Relaxed structures: ZnWO4

In ZnWO4, one Zn atom in 8 was replaced by P or Co. All runs used one cell of 48 atoms, in which the atoms and the lattice relaxed.

P substituting for Zn in ZnWO4 (P2/c), 1 in 8, spin-polarized, relaxed in HSE06:
48
Lattice="4.6679 -5.8567 4.965 -4.633 -5.8225 -4.9572 4.6898 5.8288 -4.9211" pbc="T T T"
Zn 0.128 -1.077 -8.623
O -1.243 -2.279 -7.711
O 1.31 -0.973 -7.021
W 2.539 -1.906 -6.201
O 3.629 -0.727 -5.447
O 3.394 -3.561 -5.328
O 3.353 2.299 -5.274
O -1.337 -3.637 -5.228
O 1.373 -2.328 -4.698
O -3.551 -5.12 -4.398
O 1.113 -5.109 -4.376
O 1.387 0.6 -4.231
Zn 0.065 -6.908 -3.754
W 2.23 -3.859 -3.782
Zn 0.08 -0.923 -3.814
W -2.367 -3.952 -3.74
Zn 4.759 -1.042 -3.679
W 2.448 1.837 -3.664
O -1.238 -5.026 -2.899
O 3.268 -2.16 -2.869
O 3.711 0.791 -2.94
O -1.181 -8.194 -2.839
O 3.64 -4.797 -2.743
O -1.457 -2.359 -2.74
O 6.086 2.151 -2.188
O 1.316 -3.458 -2.073
O 5.722 -3.526 -2.113
O 1.202 -6.581 -1.996
O 5.847 -0.779 -1.897
O 1.063 -0.714 -1.922
P 4.518 -4.514 -1.431
W 2.317 -7.749 -1.254
Zn 0.024 -4.752 -1.265
W 2.299 -1.839 -1.311
Zn 4.674 0.957 -1.186
W 7.027 -1.881 -1.129
O 3.515 -3.52 -0.533
O 3.502 -0.783 -0.485
O 3.48 -6.804 -0.363
O 8.182 -0.772 -0.372
O 1.286 -8.209 0.308
O 1.446 -2.378 0.32
O 1.257 -5.102 0.421
O 6.023 -2.383 0.384
W 2.356 -3.977 1.229
O 3.601 -5.08 1.882
O 6.059 -3.59 2.838
Zn 4.67 -4.804 3.718

P substituting for Zn in ZnWO4 (P2/c), 1 in 8, spin-polarized, relaxed in PBEsol:
48
Lattice="4.6389 -5.8047 4.9589 -4.6 -5.7753 -4.9602 4.6482 5.7738 -4.9072" pbc="T T T"
Zn 0.119 -1.062 -8.636
O -1.23 -2.26 -7.729
O 1.245 -0.911 -7.008
W 2.477 -1.883 -6.195
O 3.596 -0.711 -5.424
O -1.297 -3.593 -5.256
O 3.37 -3.543 -5.303
O 3.329 2.272 -5.28
O 1.338 -2.33 -4.666
O -3.525 -5.091 -4.42
O 1.119 -5.097 -4.384
O 1.32 0.574 -4.256
W -2.329 -3.914 -3.751
W 2.234 -3.838 -3.763
Zn 0.033 -0.958 -3.756
Zn 0.049 -6.808 -3.731
Zn 4.728 -0.998 -3.69
W 2.399 1.814 -3.665
O -1.183 -5.018 -2.918
O 3.275 -2.162 -2.865
O 3.663 0.755 -2.932
O -1.172 -8.117 -2.84
O 3.625 -4.796 -2.758
O -1.399 -2.325 -2.761
O 5.71 -3.521 -2.103
O 1.293 -3.439 -2.108
O 6.012 2.152 -2.14
O 1.183 -6.496 -2.003
O 5.795 -0.766 -1.915
O 1.046 -0.701 -1.931
P 4.51 -4.521 -1.41
W 2.316 -7.676 -1.263
Zn 0.027 -4.751 -1.258
W 2.299 -1.822 -1.298
Zn 4.65 0.941 -1.194
W 6.981 -1.87 -1.125
O 3.475 -3.523 -0.522
O 3.504 -0.748 -0.477
O 3.488 -6.698 -0.377
O 8.132 -0.738 -0.355
O 1.283 -8.133 0.31
O 1.414 -2.351 0.32
O 1.211 -5.072 0.423
O 5.953 -2.36 0.386
W 2.342 -3.94 1.244
O 3.578 -5.065 1.917
O 5.993 -3.557 2.843
Zn 4.637 -4.786 3.72

P substituting for Zn in ZnWO4 (P2/c), 1 in 8, spin-polarized, relaxed in r2SCAN:
48
Lattice="4.651 -5.8186 4.9769 -4.625 -5.7894 -4.9664 4.6637 5.7979 -4.916" pbc="T T T"
Zn 0.103 -1.04 -8.625
O -1.242 -2.257 -7.729
O 1.269 -0.932 -7.018
W 2.504 -1.874 -6.194
O 3.607 -0.696 -5.43
O 3.377 -3.537 -5.321
O 3.337 2.283 -5.28
O -1.317 -3.61 -5.25
O 1.342 -2.32 -4.685
O -3.541 -5.099 -4.422
O 1.098 -5.099 -4.389
O 1.349 0.574 -4.244
W -2.349 -3.93 -3.754
W 2.217 -3.849 -3.777
Zn 0.038 -0.952 -3.778
Zn 0.034 -6.831 -3.742
Zn 4.731 -1.012 -3.677
W 2.417 1.815 -3.667
O -1.212 -5.024 -2.915
O 3.264 -2.152 -2.864
O 3.683 0.766 -2.934
O -1.183 -8.136 -2.84
O -1.419 -2.33 -2.754
O 3.63 -4.802 -2.738
O 6.033 2.148 -2.162
O 5.706 -3.51 -2.105
O 1.295 -3.447 -2.074
O 1.181 -6.509 -2.001
O 5.814 -0.758 -1.903
O 1.042 -0.697 -1.927
P 4.506 -4.499 -1.415
W 2.306 -7.683 -1.256
Zn 0.022 -4.749 -1.264
W 2.285 -1.823 -1.303
Zn 4.654 0.941 -1.187
W 7 -1.856 -1.114
O 3.496 -3.512 -0.52
O 3.493 -0.758 -0.477
O 3.474 -6.73 -0.358
O 8.149 -0.733 -0.345
O 1.275 -8.15 0.315
O 1.419 -2.352 0.331
O 1.233 -5.086 0.427
O 5.977 -2.355 0.394
W 2.337 -3.954 1.245
O 3.581 -5.066 1.913
O 6.019 -3.563 2.853
Zn 4.651 -4.787 3.729

P substituting for Zn in ZnWO4 (P2/c), 1 in 8, spin-polarized, relaxed in r2SCAN+rVV10:
48
Lattice="4.6344 -5.786 4.9709 -4.6112 -5.7558 -4.9565 4.6407 5.7676 -4.9015" pbc="T T T"
Zn 0.086 -1.017 -8.602
O -1.24 -2.243 -7.716
O 1.249 -0.904 -6.996
W 2.478 -1.856 -6.174
O 3.584 -0.682 -5.41
O 3.365 -3.51 -5.301
O 3.322 2.273 -5.271
O -1.307 -3.578 -5.245
O 1.322 -2.309 -4.667
O -3.529 -5.073 -4.42
O 1.094 -5.079 -4.379
O 1.334 0.56 -4.239
W 2.212 -3.832 -3.761
Zn 0.023 -0.966 -3.758
Zn 0.021 -6.78 -3.728
W -2.339 -3.908 -3.75
Zn 4.706 -1 -3.664
W 2.398 1.802 -3.66
O -1.203 -5.008 -2.915
O 3.253 -2.148 -2.854
O 3.663 0.754 -2.924
O -1.182 -8.09 -2.832
O -1.4 -2.313 -2.754
O 3.62 -4.796 -2.719
O 5.686 -3.487 -2.095
O 1.285 -3.429 -2.063
O 6 2.147 -2.143
O 1.17 -6.459 -1.996
O 1.035 -0.685 -1.923
O 5.788 -0.746 -1.898
P 4.493 -4.484 -1.397
W 2.295 -7.632 -1.25
Zn 0.02 -4.73 -1.259
W 2.272 -1.81 -1.293
Zn 4.637 0.941 -1.183
W 6.969 -1.842 -1.104
O 3.48 -3.494 -0.508
O 3.481 -0.745 -0.473
O 3.461 -6.671 -0.357
O 8.112 -0.714 -0.334
O 1.267 -8.101 0.319
O 1.403 -2.334 0.336
O 1.223 -5.064 0.431
O 5.943 -2.343 0.398
W 2.328 -3.932 1.248
O 3.565 -5.047 1.92
O 5.988 -3.54 2.851
Zn 4.633 -4.763 3.723

Co substituting for Zn in ZnWO4 (P2/c), 1 in 8, spin-polarized, relaxed in HSE06:
{"group": "C2", "cell": {"a": 13.504, "b": 11.49, "c": 9.385, "beta": 133.33}, "sites": [["Co", "2a", 0, 0.4567, 0], ["O", "4c", 0.0752, 0.3117, 0.6986], ["O", "4c", 0.0754, 0.8113, 0.6985], ["O", "4c", 0.0758, 0.8115, 0.1982], ["O", "4c", 0.0761, 0.3122, 0.1979], ["O", "4c", 0.0924, 0.5717, 0.2347], ["O", "4c", 0.0927, 0.0731, 0.7359], ["O", "4c", 0.0944, 0.5725, 0.7372], ["O", "4c", 0.0948, 0.0729, 0.2379], ["O", "4c", 0.1553, 0.1779, 0.0129], ["O", "4c", 0.1557, 0.6773, 0.5124], ["O", "4c", 0.157, 0.1781, 0.5142], ["O", "4c", 0.1573, 0.6781, 0.0142], ["O", "4c", 0.1737, 0.9387, 0.0511], ["O", "4c", 0.1739, 0.4383, 0.5509], ["O", "4c", 0.1742, 0.9388, 0.5516], ["O", "4c", 0.1756, 0.4392, 0.053], ["W", "4c", 0.0004, 0.7159, 0.7515], ["W", "4c", 0.0008, 0.2159, 0.2509], ["W", "4c", 0.2488, 0.534, 0.498], ["W", "4c", 0.2494, 0.0344, 0.9995], ["Zn", "2a", 0, 0.9679, 0], ["Zn", "2b", 0, 0.4673, 0.5], ["Zn", "2b", 0, 0.9664, 0.5], ["Zn", "4c", 0.2483, 0.7825, 0.7482], ["Zn", "4c", 0.2499, 0.2847, 0.7502]]}

Co substituting for Zn in ZnWO4 (P2/c), 1 in 8, spin-polarized, relaxed in PBEsol:
{"group": "C2", "cell": {"a": 13.478, "b": 11.408, "c": 9.306, "beta": 133.24}, "sites": [["Co", "2a", 0, 0.4547, 0], ["O", "4c", 0.0755, 0.3134, 0.6976], ["O", "4c", 0.0757, 0.3147, 0.1951], ["O", "4c", 0.0763, 0.813, 0.197], ["O", "4c", 0.0766, 0.8131, 0.6982], ["O", "4c", 0.0893, 0.5699, 0.2283], ["O", "4c", 0.0913, 0.0729, 0.7327], ["O", "4c", 0.0927, 0.5723, 0.7341], ["O", "4c", 0.0936, 0.0724, 0.2355], ["O", "4c", 0.1568, 0.6772, 0.5142], ["O", "4c", 0.1569, 0.1781, 0.0162], ["O", "4c", 0.1591, 0.1784, 0.5178], ["O", "4c", 0.1594, 0.6788, 0.0179], ["O", "4c", 0.1725, 0.4389, 0.0531], ["O", "4c", 0.1731, 0.4365, 0.5512], ["O", "4c", 0.1734, 0.9367, 0.0517], ["O", "4c", 0.1736, 0.9367, 0.5531], ["W", "4c", 0.0009, 0.2155, 0.2506], ["W", "4c", 0.001, 0.7156, 0.7523], ["W", "4c", 0.2482, 0.5342, 0.4966], ["W", "4c", 0.2498, 0.0346, 0.9992], ["Zn", "2a", 0, 0.965, 0], ["Zn", "2b", 0, 0.4644, 0.5], ["Zn", "2b", 0, 0.9635, 0.5], ["Zn", "4c", 0.2488, 0.7854, 0.7485], ["Zn", "4c", 0.2495, 0.2879, 0.7499]]}

Co substituting for Zn in ZnWO4 (P2/c), 1 in 8, spin-polarized, relaxed in r2SCAN:
{"group": "C2", "cell": {"a": 13.503, "b": 11.44, "c": 9.336, "beta": 133.27}, "sites": [["Co", "2a", 0, 0.4559, 0], ["O", "4c", 0.0758, 0.3133, 0.6983], ["O", "4c", 0.0762, 0.8129, 0.6984], ["O", "4c", 0.0764, 0.813, 0.1979], ["O", "4c", 0.0765, 0.3137, 0.1972], ["O", "4c", 0.0914, 0.5709, 0.2318], ["O", "4c", 0.0921, 0.0727, 0.7339], ["O", "4c", 0.0936, 0.5721, 0.7351], ["O", "4c", 0.0942, 0.0723, 0.2361], ["O", "4c", 0.1561, 0.1783, 0.015], ["O", "4c", 0.1562, 0.6776, 0.5139], ["O", "4c", 0.1578, 0.1785, 0.5164], ["O", "4c", 0.1581, 0.6787, 0.0163], ["O", "4c", 0.1732, 0.4368, 0.551], ["O", "4c", 0.1732, 0.9371, 0.0513], ["O", "4c", 0.1736, 0.9371, 0.5521], ["O", "4c", 0.1743, 0.4381, 0.0532], ["W", "4c", 0.0005, 0.7164, 0.7517], ["W", "4c", 0.0008, 0.2162, 0.2509], ["W", "4c", 0.2487, 0.5335, 0.4977], ["W", "4c", 0.2496, 0.034, 0.9995], ["Zn", "2a", 0, 0.9658, 0], ["Zn", "2b", 0, 0.4652, 0.5], ["Zn", "2b", 0, 0.9644, 0.5], ["Zn", "4c", 0.2486, 0.7845, 0.7486], ["Zn", "4c", 0.2498, 0.2866, 0.7501]]}

Co substituting for Zn in ZnWO4 (P2/c), 1 in 8, spin-polarized, relaxed in r2SCAN+rVV10:
{"group": "C2", "cell": {"a": 13.473, "b": 11.387, "c": 9.299, "beta": 133.29}, "sites": [["Co", "2a", 0, 0.4559, 0], ["O", "4c", 0.076, 0.3141, 0.6983], ["O", "4c", 0.0763, 0.8137, 0.6984], ["O", "4c", 0.0766, 0.8139, 0.1979], ["O", "4c", 0.0766, 0.3143, 0.1972], ["O", "4c", 0.0911, 0.5712, 0.2308], ["O", "4c", 0.0919, 0.0729, 0.733], ["O", "4c", 0.0934, 0.5724, 0.7343], ["O", "4c", 0.094, 0.0725, 0.2353], ["O", "4c", 0.1563, 0.178, 0.0157], ["O", "4c", 0.1565, 0.6774, 0.5147], ["O", "4c", 0.158, 0.1782, 0.5173], ["O", "4c", 0.1583, 0.6785, 0.0171], ["O", "4c", 0.173, 0.436, 0.5509], ["O", "4c", 0.1731, 0.9363, 0.0513], ["O", "4c", 0.1735, 0.9362, 0.5521], ["O", "4c", 0.1741, 0.4374, 0.0533], ["W", "4c", 0.0005, 0.7167, 0.7517], ["W", "4c", 0.0008, 0.2165, 0.251], ["W", "4c", 0.2487, 0.5332, 0.4977], ["W", "4c", 0.2496, 0.0337, 0.9995], ["Zn", "2a", 0, 0.9654, 0], ["Zn", "2b", 0, 0.4649, 0.5], ["Zn", "2b", 0, 0.9641, 0.5], ["Zn", "4c", 0.2486, 0.7849, 0.7486], ["Zn", "4c", 0.2497, 0.2869, 0.7501]]}
